Tetragonal SrGa3Al4 from first principles

The starting structure is a calculated one from the Alexandria database (agm006093744).

The geometry is from r2SCAN (500 eV cutoff) under symmetry constraints. Values from the hybrid HSE06 and PBEsol follow a separate relaxation.

Computing times, on virtual CPUs of a shared AMD EPYC server
Method | k-points | One run
r2SCAN | 8×8×4 | 39 s on 1 CPU
PBEsol | 8×8×4 | 19 s on 1 CPU
r2SCAN+D4 | 8×8×4 | 22 s on 1 CPU
HSE06 | 7×7×3 | 41 s on 2 CPUs
HSE12 | 7×7×3 | 50 s on 2 CPUs
One run is the wall time to compute the 8-atom cell from scratch, at fixed geometry with those k-points, plus any analysis of its bands, orbitals and charges, which differs between methods.

The resistivity is only the part that phonons cause in a perfect, ordered crystal, by the Boltzmann equation with harmonic phonons and no thermal expansion. In tests, half of 74 compounds measured 1.1 to 2 times r2SCAN's value, or 1.2 to 2.1 times PBEsol's, in part from their defects. A quarter measured more, carbides often several times as much, and a few about a third less than was computed. The mean over directions is the inverse of the mean conductivity, and is near a polycrystal's value. HSE06 tends to make a metal's bands too wide and its moments too large, so a GGA is often nearer to measurement.

data_SrGa3Al4
_symmetry_space_group_name_H-M 'P4/mmm'
_symmetry_Int_Tables_number 123
_cell_length_a 4.498
_cell_length_b 4.498
_cell_length_c 7.968
_cell_angle_alpha 90
_cell_angle_beta 90
_cell_angle_gamma 90
loop_
_atom_site_label
_atom_site_fract_x
_atom_site_fract_y
_atom_site_fract_z
Al1 0 0.5 0.3277
Ga1 0 0 0.5
Ga2 0.5 0.5 0.1588
Sr1 0 0 0

At 0 K, r2SCAN finds no imaginary vibration in a supercell of 144 atoms.

Property | Method and value
Formation energy (eV/atom) | r2SCAN gives −0.239, HSE06 gives −0.217, PBEsol gives −0.209
Volume per atom (Å³) | r2SCAN gives 20.15, HSE06 gives 20.46, PBEsol gives 19.90
Resistivity from phonons at 300 K (mean over directions), in μΩ cm | r2SCAN gives 18.3, PBEsol gives 18.2
Bulk modulus (GPa) | HSE06 gives 62, PBEsol gives 63

It has no band gap in r2SCAN, and the states at the Fermi level are mainly Al p and Ga p. It has none in HSE06 or HSE12 either.